Crystal record: TmPrFe2Si4 (Immm)

The starting structure is that of TmLaIr2Ge4 (Immm), with Ir replaced by Fe, Ge replaced by Si, and La replaced by Pr.

Method
VASP relaxed the atoms and the lattice in PBE, with PBE PAW potentials (Si, Fe_pv, Pr_3, Tm_3), a 520 eV cutoff, Gaussian smearing of 0.1 eV and 7×7×7 k-points along the computed cell's own vectors. The spins are collinear and spin–orbit coupling is left out, so no moment has an orbital part. An atom's moment is the part within a sphere round it, so the atoms' moments needn't add up to the cell's.

Computing times, on virtual CPUs of a shared server
Method | k-points | Work | Runs | Total CPU time
PBE (VASP) | 7×7×7 | 1 cell of 16 atoms, relaxed | 5 | 7 h
A total includes any relaxation, mostly from another method's geometry, and further runs for band edges, spin states, other properties or references, whose cells and meshes can differ.

The 4f electrons of Pr are frozen in the core, as in Pr³⁺, so no computed moment includes theirs. By Hund's rules the free ion has 3.2 μB, from spin and orbit together, and a crystal's field can lower that. The 4f electrons of Tm are frozen in the core, as in Tm³⁺, so no computed moment includes theirs. By Hund's rules the free ion has 7 μB, from spin and orbit together, and a crystal's field can lower that. The PBE formation energy is against the pure elements, each relaxed by the same method, and has no fitted corrections. In a test on known compounds, such values lay typically 0.05 eV per atom from measured enthalpies, and over 0.18 in one case of ten. It doesn't show whether the crystal is stable against other compounds.

Results
Property | Method and value
Net spin moment of the 16-atom cell, without the 4f electrons of Pr and Tm | PBE gives 0.00 μB
Formation energy | PBE gives −0.578 eV/atom
Volume | PBE gives 16.95 Å³ per atom

In PBE the state given has no atom with a moment of 0.1 μB or more, and no gap or one of under 0.1 eV. Its spins started with sizes of 3 μB on Fe. The crystal was first relaxed from a start with parallel spins, and two other patterns of signs were then tried at that geometry. Both ended with much the same moments as the first. An order that wasn't tried may lie lower. The relaxation kept the symmetry of the atoms and their starting spins. Any distortions of under 0.02 Å were then averaged out.

Structure
The crystal is orthorhombic, Immm (No. 71), with a = 4.014 Å, b = 8.548 Å, c = 15.803 Å. These and the sites are of the conventional cell, and the computed one has 16 atoms.

Element | Site | Position | Spin moment in PBE, without the 4f electrons of Pr and Tm (μB)
Si | 8l | 0, 0.1647, 0.2037 | 0.00
Si | 4j | 1/2, 0, 0.1073 | 0.00
Si | 4i | 0, 0, 0.4228 | 0.00
Fe | 8l | 0, 0.2503, 0.3532 | 0.00
Pr | 4g | 0, 0.2499, 0 | 0.00
Tm | 4j | 0, 1/2, 0.2040 | 0.00